Computed properties of ScInCr2O8 (P-3m1)

This crystal was derived from ScInW2O8 (P-3m1) by replacing W by Cr.

Method
The geometry is from HSE06 (VASP, 520 eV cutoff) under symmetry constraints. Values from r2SCAN (VASP) and the machine-learned potential SevenNet-l3i5 follow a separate relaxation.

Computing times, on virtual CPUs of a shared Intel Xeon server
Method | k-points | One run
HSE06 (VASP) | 2×2×2 | 6.8 min on 2 CPUs
r2SCAN (VASP) | 5×5×4 | 6.6 min on 1 CPU
SCAN (VASP) | 5×5×4 | 21 min on 1 CPU
r2SCANh (VASP) | 3×3×2 | 3.1 min on 6 CPUs
HSE06+BSE (VASP) | 5×5×4 | 9.9 min on 16 CPUs
SevenNet-l3i5 | n/a | under 1 s on 1 CPU
One run is the wall time to compute the 12-atom cell from scratch, at fixed geometry with those k-points, plus any analysis of its bands, orbitals and charges, which differs between methods. Semilocal runs correct the energies, forces and stresses of HSE06 (VASP) for a coarse k-mesh, and a single run's time leaves them out. The time of a method with +BSE in its name includes its semilocal bands and screening, but not the run whose gap it borrows.

The properties listed below are for a state with no moment on Cr. Optical values are for the mean permittivity over polarisations, from direct transitions, broadened by 0.1 eV or more, and lack excitons, local fields and phonons. They have a k-mesh of their own (8×8×6), which can leave them a few per cent off. For HSE06 they come from its own bands, often on a coarser mesh. The onset of absorption is not the band gap. In tests on known crystals, it was typically 23% too low in PBEsol and 8% too low in r2SCAN, but 9% too high with the hybrid HSE06. In tests on transparent crystals, the index at 589 nm was typically 11% too high in PBEsol and 6% too high in r2SCAN, and 3 or 4% off with the hybrid HSE06. The HSE06 k-mesh is coarse, which can put its gap about 0.1 eV off.

Structure
The crystal is trigonal (P-3m1). Its primitive cell in POSCAR format:
ScInCr2O8
1.0
5.5681 0 0
-2.7841 4.8222 0
0 0 7.4757
O Sc In Cr
8 1 1 2
Direct
0.3333 0.6667 0.452
0.6667 0.3333 0.548
0.1717 0.8283 0.1703
0.8283 0.1717 0.8298
0.1717 0.3433 0.1703
0.8283 0.6567 0.8298
0.6567 0.8283 0.1703
0.3433 0.1717 0.8298
0 0 0
0 0 0.5
0.3333 0.6667 0.2397
0.6667 0.3333 0.7603

Properties
Property | Method and value
Band gap (eV) | HSE06 gives 3.02, r2SCAN gives 1.27
Formation energy (eV/atom) | HSE06 gives −1.877, r2SCAN gives −2.089
Volume per atom (Å³) | HSE06 gives 16.73, r2SCAN gives 15.95, SevenNet-l3i5 gives 17.28
Onset of strong absorption (10 per μm), in eV | HSE06 gives 3.28, r2SCAN gives 1.69
Reflectance at 589 nm (%) | HSE06 gives 13.5, r2SCAN gives 27.1

In HSE06 the conduction edge is mainly Cr d. Excitons were added by the Bethe-Salpeter equation (HSE06+BSE, in VASP), on r2SCAN bands moved rigidly to the gap of HSE06. In tests, such excitons' binding energies lay 10 to 90% above those of published calculations. The ions are held still. In a polar crystal their screening weakens the real binding, at times severalfold if it is well under 1 eV. HSE06's gap is often 1 to 3 eV too narrow in a wide-gap crystal, and about 1 eV in a thin film, which puts the excitons too low by as much, and an index up to 15% too high. In HSE06+BSE, the lowest direct exciton's binding energy is 1.17 eV and the lowest bright exciton's energy is 2.28 eV. The binding energy counts from the smallest direct gap, and that exciton is dark or weak.

Stability
At 0 K, SevenNet-l3i5 finds it unstable, with imaginary vibration at the zone centre (down to 57i cm⁻¹).